Computed properties of Nb2Cr3Co (R-3m)

The starting structure is a calculated one from the Alexandria database (agm005845843).

How was it computed?
Our DFT code relaxed the cell in PBEsol, with our DFT code's soft PAW datasets, plane waves to 420 eV, Gaussian smearing of 0.1 eV. A copy was also relaxed with the hybrid HSE06 (our DFT code) and the machine-learned potential MACE-MPA-0.

Computing times, on virtual CPUs of a shared AMD EPYC server
Method | k-points | One run
PBEsol (our DFT code) | 10×10×10 | 32 s on 1 CPU
r2SCAN (VASP) | 10×10×10 | not given
HSE06 (our DFT code) | 10×10×10 | 58 s on 8 CPUs
MACE-MPA-0 | n/a | under 1 s on 1 CPU
PBEsol+DMFT (w2dynamics) | 10×10×10 | not given
One run is the wall time to compute the 6-atom cell from scratch, at fixed geometry with those k-points, plus any analysis of its bands, orbitals and charges, which differs between methods. DMFT's k-points and times are for primitive cells, which can have fewer atoms, and one run covers its bands and all the iterations of its loop.

The properties listed below are for a state with no moment on Co or Cr. HSE06 tends to make a metal's bands too wide and its moments too large, so a GGA is often nearer to measurement. The density of states is a broadened average over interpolated bands, and can be 20% or more from the value at the Fermi level itself. The k-mesh alone can make changes of about 3% in the density of states, so its trend here is hardly resolved.

Where are the atoms?
The crystal is trigonal (R-3m). Its primitive cell in fractional coordinates:
a, b, c = 4.91, 4.91, 4.91 Å; α, β, γ = 57.49°, 57.49°, 57.49°
Cr 0 0 0.5
Cr 0.5 0 0
Cr 0 0.5 0
Co 0 0 0
Nb 0.3757 0.3757 0.3757
Nb 0.6243 0.6243 0.6243

What is known of its stability?
At 0 K, MACE-MPA-0 finds it unstable, with imaginary vibration at the zone centre (down to 50i cm⁻¹).

What does the calculation predict?
Property | Method and value
Formation energy (eV/atom) | PBEsol gives −0.062, HSE06 gives 0.661, MACE-MPA-0 gives −0.076
Volume per atom (Å³) | PBEsol gives 13.14, HSE06 gives 13.16, MACE-MPA-0 gives 13.67
Bulk modulus (GPa) | MACE-MPA-0 gives 192
Density of states within 0.4 eV of E_F (states/eV per atom) | PBEsol gives 1.35, HSE06 gives 0.79

It has no band gap in PBEsol, and the states at the Fermi level are mainly Cr d, Nb d and Co d. It has none in HSE06 either. Dynamical mean-field theory (PBEsol+DMFT in w2dynamics; U = 7.3 eV and J = 0.88 eV on Co d; U = 4.5 eV and J = 0.7 eV on Cr d; U = 3 eV and J = 0.48 eV on Nb d) describes the paramagnet at 600 K. Such results depend on U and J. The paramagnet is a Fermi liquid. It has a mass enhancement of 1.3 and no large unscreened d moment.